Cubic NaZnPbSb from first principles

This crystal was derived from NaHgPbSb (F-43m) by replacing Hg by Zn.

Method
The geometry is from r2SCAN (our DFT code, 500 eV cutoff) under symmetry constraints. Values from PBEsol (our DFT code), the machine-learned potential MACE-MPA-0 and LAK (VASP) follow a separate relaxation.

Computing times, on virtual CPUs of a shared AMD EPYC server
Method | k-points | One run
r2SCAN (our DFT code) | 7×7×7 | 20 s on 1 CPU
r2SCAN (GPAW) | 7×7×7 | not given
PBEsol (our DFT code) | 7×7×7 | 13 s on 1 CPU
LAK (VASP) | 7×7×7 | not given
HISS+SOC (our DFT code) | 4×4×4 | 2.8 min on 2 CPUs
HSE06 (VASP) | 3×3×3 | not given
MACE-MPA-0 | n/a | under 1 s on 1 CPU
One run is the wall time to compute the 4-atom cell from scratch, at fixed geometry with those k-points, plus any analysis of its bands, orbitals and charges, which differs between methods. Semilocal runs correct the energies, forces and stresses of HSE06 (VASP) for a coarse k-mesh, and a single run's time leaves them out.

Properties
Property | Method and value
Formation energy (eV/atom) | r2SCAN gives −0.019, PBEsol gives 0.009, MACE-MPA-0 gives −0.018, LAK gives −0.012
Volume per atom (Å³) | r2SCAN gives 27.09, PBEsol gives 26.07, MACE-MPA-0 gives 27.13, LAK gives 29.41
Bulk modulus (GPa) | PBEsol gives 37
Shear modulus (GPa) | PBEsol gives 5
Debye temperature from elasticity (K) | PBEsol gives 96
Highest TO phonon at Γ (cm⁻¹) | PBEsol gives 143, MACE-MPA-0 gives 127

It has no band gap in r2SCAN. It has none in HSE06 either.

Stability
At 0 K, PBEsol finds no imaginary vibration at the zone centre, though MACE-MPA-0 finds almost no stiffness against one strain.

Structure
The crystal is cubic (F-43m). Its primitive cell in POSCAR format:
NaZnPbSb
1.0
0 3.7842 3.7842
3.7842 0 3.7842
3.7842 3.7842 0
Na Sb Zn Pb
1 1 1 1
Direct
0 0 0
0.25 0.25 0.25
0.75 0.75 0.75
0.5 0.5 0.5